Crystal record: Ag2PSe4 (I-42m)

This crystal was modelled from Cu2PSe4 (I-42m) by replacing Cu by Ag.

How was it computed?
We optimised the atoms and lattice with plane-wave r2SCAN in our DFT code, keeping the symmetry. For comparison we relaxed it with PBEsol (our DFT code), r2SCAN+rVV10+SOC (our DFT code) and the machine-learned potential SevenNet-l3i5.

Computing times, on virtual CPUs of a shared AMD EPYC server
Method | k-points | One run
r2SCAN (our DFT code) | 9×9×9 | 2.3 min on 1 CPU
r2SCAN (GPAW) | 9×9×9 | not given
PBEsol (our DFT code) | 9×9×9 | 89 s on 1 CPU
MS1 (VASP) | 9×9×9 | not given
r2SCAN+rVV10+SOC (our DFT code) | 9×9×9 | 2.6 min on 2 CPUs
HSE06 (our DFT code) | 7×7×7 | 3.4 min on 8 CPUs
SevenNet-l3i5 | n/a | under 1 s on 1 CPU
One run is the wall time to compute the 7-atom cell from scratch, at fixed geometry with those k-points, plus any analysis of its bands, orbitals and charges, which differs between methods.

The cell's proportions changed by 26% as it relaxed. The formation energy's elemental references include orthorhombic P. The density of states is a broadened average over interpolated bands, and can be 20% or more from the value at the Fermi level itself.

Where are the atoms?
The crystal is tetragonal, I-42m (No. 121), with a = 6.661 Å, c = 8.648 Å. Its sites are P 2a (0, 0, 0); Ag 4d (0, 1/2, 1/4); Se 8i (0.296, 0.296, 0.374).

What does the calculation predict?
Formation energy (eV/atom): r2SCAN gives −0.090, PBEsol gives −0.011, r2SCAN+rVV10+SOC gives −0.055, SevenNet-l3i5 gives −0.078
Volume per atom (Å³): r2SCAN gives 27.41, PBEsol gives 26.38, r2SCAN+rVV10+SOC gives 26.39, SevenNet-l3i5 gives 28.91
Density of states at E_F (states/eV per atom): r2SCAN gives 0.56, PBEsol gives 0.66, r2SCAN+rVV10+SOC gives 0.48
Highest phonon at Γ (cm⁻¹): PBEsol gives 415, SevenNet-l3i5 gives 372

It has no band gap in r2SCAN. It has none in HSE06 either.

What is known of its stability?
At 0 K, PBEsol finds an imaginary vibration in a supercell of 56 atoms, which may only come from too few k-points.